Tetragonal Sc2CoSi2 from first principles

The starting structure is a calculated one from the Alexandria database (agm003018633).

How was it computed?
r2SCAN: meta-GGA DFT (our DFT code), gave the structure
HSE06: hybrid DFT (our DFT code), at the r2SCAN geometry
PBEsol: plane-wave DFT (our DFT code), relaxed for itself
MACE-MPA-0: machine-learned potential, relaxed for itself

Computing times, on virtual CPUs of a shared AMD EPYC server
Method | k-points | One run
r2SCAN (our DFT code) | 6×6×8 | 63 s on 1 CPU
r2SCAN (VASP) | 6×6×8 | not given
PBEsol (our DFT code) | 6×6×8 | 36 s on 1 CPU
r2SCAN-L (VASP) | 6×6×8 | not given
r2SCAN+rVV10 (our DFT code) | 6×6×8 | 36 s on 1 CPU
HSE06 (our DFT code) | 6×6×8 | 59 s on 6 CPUs
MACE-MPA-0 | n/a | under 1 s on 1 CPU
PBEsol+DMFT (w2dynamics) | 8×6×6 | not given
One run is the wall time to compute the 10-atom cell from scratch, at fixed geometry with those k-points, plus any analysis of its bands, orbitals and charges, which differs between methods. DMFT's k-points and times are for primitive cells, which can have fewer atoms, and one run covers its bands and all the iterations of its loop.

The properties listed below are for a state with no moment on Co. HSE06 tends to make a metal's bands too wide and its moments too large, so a GGA is often nearer to measurement. The density of states is a broadened average over interpolated bands, and can be 20% or more from the value at the Fermi level itself.

Where are the atoms?
The crystal is tetragonal (P4/mbm). Its primitive cell in extended XYZ format, in Å:
10
Lattice="6.1376 0 0 0 6.1376 0 0 0 4.1833" pbc="T T T"
Si 2.212 5.281 2.092
Si 3.926 0.857 2.092
Si 0.857 2.212 2.092
Si 5.281 3.926 2.092
Sc 1.056 4.125 0
Sc 5.081 2.013 0
Sc 2.013 1.056 0
Sc 4.125 5.081 0
Co 0 0 2.092
Co 3.069 3.069 2.092

What is known of its stability?
At 0 K, PBEsol finds it unstable against strain.

What does the calculation predict?
Property | Method and value
Formation energy (eV/atom) | r2SCAN gives −0.735, PBEsol gives −0.822, MACE-MPA-0 gives −0.751
Volume per atom (Å³) | r2SCAN gives 15.76, PBEsol gives 15.43, MACE-MPA-0 gives 15.84
Density of states at E_F (states/eV per atom) | r2SCAN gives 0.69, HSE06 gives 0.51, PBEsol gives 0.73
Highest phonon at Γ (cm⁻¹) | PBEsol gives 432, MACE-MPA-0 gives 336

It has no band gap in r2SCAN, and the states at the Fermi level are mainly Sc d and Co d. It has none in HSE06 either. Dynamical mean-field theory (PBEsol+DMFT in w2dynamics; U = 7.3 eV and J = 0.88 eV on Co d) describes the paramagnet at 600 K. Such results depend on U and J. The paramagnet is a Fermi liquid. It has a mass enhancement of 1.2 and no large unscreened d moment.